Tetragonal ZrAg2Ga from first principles

This crystal was modelled from ZrAu2Ga (I4/mmm) by replacing Au by Ag.

The geometry is from r2SCAN (our DFT code, 500 eV cutoff) under symmetry constraints. Values from PBEsol (our DFT code) follow a separate relaxation.

Computing times, on virtual CPUs of a shared AMD EPYC server
Method | k-points | One run
r2SCAN (our DFT code) | 12×12×12 | 56 s on 1 CPU
r2SCAN (VASP) | 12×12×12 | not given
PBEsol (our DFT code) | 12×12×12 | 38 s on 1 CPU
r2SCAN+SOC (our DFT code) | 12×12×12 | 85 s on 2 CPUs
OFR2 (VASP) | 12×12×12 | not given
HSE06 (VASP) | 10×10×10 | not given
One run is the wall time to compute the 4-atom cell from scratch, at fixed geometry with those k-points, plus any analysis of its bands, orbitals and charges, which differs between methods. HSE06 (VASP) takes its exact exchange from every second k-point along each axis.

The plasma energy is the unscreened one, from the bands' slopes on the Fermi surface, which was sampled on a fine grid of its own, and not on the k-mesh. It is not the plasmon's energy, which is shifted by transitions between bands. Among metals that have been measured, Drude fits to optical data mostly come within 10% of such values for simple and noble metals. They are up to about 40% lower for transition metals and their compounds, and lower still for strongly correlated ones. The mean over directions is a root mean square. The product ρλ of resistivity and mean free path follows from the Fermi surface alone, which was sampled on a fine grid of its own, and not on the k-mesh. It assumes one mean free path λ for all electrons, and gives neither ρ nor λ by itself. The smaller it is, the less resistivity a thin film's or wire's surfaces add. As a guide to real films it is rough: among metals that have been measured, fits to resistivity against thickness match it for some, and are larger for most, at times tenfold. The mean over directions is a harmonic one.

{"space_group": "I4/mmm (No. 139)", "abc_angstrom": [4.207, 4.207, 8.164], "angles": [90, 90, 90], "sites": [["Ga", "2b", 0, 0, 0.5], ["Zr", "2a", 0, 0, 0], ["Ag", "4d", 0, 0.5, 0.25]]}

At 0 K, PBEsol finds an imaginary vibration in a supercell of 256 atoms, which may only come from too few k-points.

Formation energy (eV/atom): r2SCAN gives −0.122, PBEsol gives −0.169
Volume per atom (Å³): r2SCAN gives 18.07, PBEsol gives 17.55
Drude plasma energy (mean over directions), in eV: r2SCAN gives 4.24, PBEsol gives 4.14
Resistivity times mean free path, ρλ (mean over directions), in 10⁻¹⁶ Ω m²: r2SCAN gives 14.0, PBEsol gives 15.3

It has no band gap in r2SCAN. It has none in HSE06 either. The hybrid HSE06 in our DFT code has no result, as it relaxes the parent to another structure.